Relaxed structures: Mg2TiGeO6

A uniaxial stress strained Mg2TiGeO6 along [0001]. Positive strain is tensile. Indices refer to the conventional cell of the ordered crystal (R3). The atoms and the rest of the lattice relaxed, so that the only stress is the imposed one.

Mg2TiGeO6 (R3), -1.6% uniaxial strain along [0001], relaxed in PBEsol (VASP):
{"group": "R3", "cell": {"a": 5.033, "c": 13.544}, "sites": [["Ge", "3a", 0, 0, 0.8516], ["Mg", "3a", 0, 0, 0.3557], ["Mg", "3a", 0, 0, 0.6405], ["O", "9b", 0.0151, 0.7096, 0.7553], ["O", "9b", 0.0428, 0.3471, 0.9136], ["Ti", "3a", 0, 0, 0.1453]]}

Mg2TiGeO6 (R3), -0.8% uniaxial strain along [0001], relaxed in PBEsol (VASP):
{"group": "R3", "cell": {"a": 5.024, "c": 13.654}, "sites": [["Ge", "3a", 0, 0, 0.1487], ["Mg", "3a", 0, 0, 0.3591], ["Mg", "3a", 0, 0, 0.6447], ["O", "9b", 0.0136, 0.3758, 0.4199], ["O", "9b", 0.0428, 0.682, 0.9112], ["Ti", "3a", 0, 0, 0.8542]]}

Mg2TiGeO6 (R3), +0.8% uniaxial strain along [0001], relaxed in PBEsol (VASP):
{"group": "R3", "cell": {"a": 5.009, "c": 13.875}, "sites": [["Ge", "3a", 0, 0, 0.1492], ["Mg", "3a", 0, 0, 0.3584], ["Mg", "3a", 0, 0, 0.6454], ["O", "9b", 0.0133, 0.3754, 0.4204], ["O", "9b", 0.0425, 0.6823, 0.9109], ["Ti", "3a", 0, 0, 0.8534]]}

Mg2TiGeO6 (R3), +1.6% uniaxial strain along [0001], relaxed in PBEsol (VASP):
{"group": "R3", "cell": {"a": 5.001, "c": 13.985}, "sites": [["Ge", "3a", 0, 0, 0.8506], ["Mg", "3a", 0, 0, 0.3543], ["Mg", "3a", 0, 0, 0.6419], ["O", "9b", 0.0158, 0.709, 0.756], ["O", "9b", 0.0418, 0.3465, 0.9127], ["Ti", "3a", 0, 0, 0.147]]}

Mg2TiGeO6 (R3), +1.6% uniaxial strain along [0001], other dimensions held, relaxed in PBEsol (VASP):
{"group": "R3", "cell": {"a": 5.017, "c": 13.985}, "sites": [["Ge", "3a", 0, 0, 0.1493], ["Mg", "3a", 0, 0, 0.3583], ["Mg", "3a", 0, 0, 0.6455], ["O", "9b", 0.0132, 0.3755, 0.4207], ["O", "9b", 0.0427, 0.683, 0.9106], ["Ti", "3a", 0, 0, 0.853]]}
